Trigonal SrCdF4 from first principles

This crystal was modelled from SrCaF4 (R-3m; itself made from SrF2 by substitution) by replacing Ca by Cd.

Structure relaxed by PBEsol in the program Quantum ESPRESSO. Also run on that structure: G0W0@PBEsol (VASP) and GLLB-SC (GPAW). Relaxed separately: the machine-learned potential PET-MAD-S 1.6.

Computing times, on virtual CPUs of a shared server
Method | k-points | One run
PBEsol (Quantum ESPRESSO) | 7×7×7 | not given
GLLB-SC (GPAW) | 7×7×7 | 3.8 min on 2 CPUs
HSE06@PBE (GPAW) | 4×4×4 | 5.9 min on 2 CPUs
G0W0@PBEsol (VASP) | 3×3×3 | not given
PET-MAD-S 1.6 | n/a | under 1 s on 1 CPU
One run is the wall time to compute the 6-atom cell from scratch, at fixed geometry with those k-points, plus any analysis of its bands, orbitals and charges, which differs between methods.

The G0W0@PBEsol k-mesh misses a band edge, which was reached by a step of 0.08 eV along the PBEsol bands.

data_SrCdF4
_symmetry_space_group_name_H-M 'R-3m'
_symmetry_Int_Tables_number 166
_cell_length_a 3.952
_cell_length_b 3.952
_cell_length_c 19.224
_cell_angle_alpha 90
_cell_angle_beta 90
_cell_angle_gamma 120
loop_
_atom_site_label
_atom_site_fract_x
_atom_site_fract_y
_atom_site_fract_z
F1 0 0 0.1296
F2 0 0 0.3795
Cd1 0 0 0.5
Sr1 0 0 0

Sr has 8 F at 2.45 to 2.49 Å; Cd has 8 F at 2.32 to 2.39 Å.

Band gap (eV): PBEsol gives 4.06, G0W0@PBEsol gives 6.99, GLLB-SC gives 7.86
Formation energy (eV/atom): PBEsol gives −3.048, PET-MAD-S 1.6 gives −3.378
Volume per atom (Å³): PBEsol gives 14.45, PET-MAD-S 1.6 gives 14.49
Mean static permittivity: PBEsol gives 8.7
Bulk modulus (GPa): PBEsol gives 89, PET-MAD-S 1.6 gives 91
Harmonic-mean electron mass (m_e): PBEsol gives 0.528, GLLB-SC gives 0.661

In PBEsol the gap is indirect; the valence edge is mainly F p.

A sample of this composition has been made, with a cell that fits Fm-3m (Novikov et al., 2020).

At 0 K, PBEsol finds no imaginary vibration at the zone centre.